Relaxed structures: BaSrTi2O6

Biaxial strain was applied to BaSrTi2O6 in the (001) plane. Positive strain is tensile. The atoms and the rest of the lattice relaxed, so that the only stress is the imposed one.

BaSrTi2O6 (P4mm), -0.8% biaxial strain in the (001) plane, relaxed in PBEsol (VASP):
{"group": "P4mm", "cell": {"a": 3.897, "c": 7.998}, "sites": [["Ba", "1b", 0.5, 0.5, 0.2908], ["O", "1a", 0, 0, 0.2768], ["O", "1a", 0, 0, 0.7817], ["O", "2c", 0, 0.5, 0.0235], ["O", "2c", 0, 0.5, 0.5385], ["Sr", "1b", 0.5, 0.5, 0.7933], ["Ti", "1a", 0, 0, 0.0416], ["Ti", "1a", 0, 0, 0.5519]]}

BaSrTi2O6 (P4mm), -0.8% biaxial strain in the (001) plane, relaxed in r2SCAN (VASP):
{"group": "P4mm", "cell": {"a": 3.919, "c": 8.059}, "sites": [["Ba", "1b", 0.5, 0.5, 0.2906], ["O", "1a", 0, 0, 0.2755], ["O", "1a", 0, 0, 0.7812], ["O", "2c", 0, 0.5, 0.0232], ["O", "2c", 0, 0.5, 0.5395], ["Sr", "1b", 0.5, 0.5, 0.7933], ["Ti", "1a", 0, 0, 0.0411], ["Ti", "1a", 0, 0, 0.5527]]}

BaSrTi2O6 (P4mm), +0.8% biaxial strain in the (001) plane, relaxed in PBEsol (VASP):
{"group": "P4mm", "cell": {"a": 3.96, "c": 7.862}, "sites": [["Ba", "1b", 0.5, 0.5, 0.2887], ["O", "1a", 0, 0, 0.2807], ["O", "1a", 0, 0, 0.7833], ["O", "2c", 0, 0.5, 0.0257], ["O", "2c", 0, 0.5, 0.5404], ["Sr", "1b", 0.5, 0.5, 0.7901], ["Ti", "1a", 0, 0, 0.0381], ["Ti", "1a", 0, 0, 0.547]]}

BaSrTi2O6 (P4mm), +0.8% biaxial strain in the (001) plane, relaxed in r2SCAN (VASP):
{"group": "P4mm", "cell": {"a": 3.982, "c": 7.905}, "sites": [["Ba", "1b", 0.5, 0.5, 0.2883], ["O", "1a", 0, 0, 0.2805], ["O", "1a", 0, 0, 0.7833], ["O", "2c", 0, 0.5, 0.0256], ["O", "2c", 0, 0.5, 0.5415], ["Sr", "1b", 0.5, 0.5, 0.7896], ["Ti", "1a", 0, 0, 0.0371], ["Ti", "1a", 0, 0, 0.5468]]}

BaSrTi2O6 (P4mm), +1.6% biaxial strain in the (001) plane, relaxed in PBEsol (VASP) (doubtful):
{"group": "P4mm", "cell": {"a": 3.991, "c": 7.807}, "sites": [["Ba", "1b", 0.5, 0.5, 0.2876], ["O", "1a", 0, 0, 0.2828], ["O", "1a", 0, 0, 0.7843], ["O", "2c", 0, 0.5, 0.0269], ["O", "2c", 0, 0.5, 0.5414], ["Sr", "1b", 0.5, 0.5, 0.7884], ["Ti", "1a", 0, 0, 0.0359], ["Ti", "1a", 0, 0, 0.5442]]}

BaSrTi2O6 (P4mm), +1.6% biaxial strain in the (001) plane, relaxed in r2SCAN (VASP):
{"group": "P4mm", "cell": {"a": 4.014, "c": 7.846}, "sites": [["Ba", "1b", 0.5, 0.5, 0.2871], ["O", "1a", 0, 0, 0.2832], ["O", "1a", 0, 0, 0.7846], ["O", "2c", 0, 0.5, 0.0268], ["O", "2c", 0, 0.5, 0.5428], ["Sr", "1b", 0.5, 0.5, 0.7878], ["Ti", "1a", 0, 0, 0.0345], ["Ti", "1a", 0, 0, 0.5438]]}

BaSrTi2O6 (P4mm), +1.6% biaxial strain in the (001) plane, other dimensions held, relaxed in PBEsol (VASP):
{"group": "P4mm", "cell": {"a": 3.991, "c": 7.925}, "sites": [["Ba", "1b", 0.5, 0.5, 0.29], ["O", "1a", 0, 0, 0.278], ["O", "1a", 0, 0, 0.7819], ["O", "2c", 0, 0.5, 0.0247], ["O", "2c", 0, 0.5, 0.5394], ["Sr", "1b", 0.5, 0.5, 0.7922], ["Ti", "1a", 0, 0, 0.0402], ["Ti", "1a", 0, 0, 0.5496]]}

BaSrTi2O6 (P4mm), +1.6% biaxial strain in the (001) plane, other dimensions held, relaxed in r2SCAN (VASP):
{"group": "P4mm", "cell": {"a": 4.014, "c": 7.976}, "sites": [["Ba", "1b", 0.5, 0.5, 0.2898], ["O", "1a", 0, 0, 0.277], ["O", "1a", 0, 0, 0.7815], ["O", "2c", 0, 0.5, 0.0244], ["O", "2c", 0, 0.5, 0.5404], ["Sr", "1b", 0.5, 0.5, 0.7921], ["Ti", "1a", 0, 0, 0.0398], ["Ti", "1a", 0, 0, 0.5503]]}
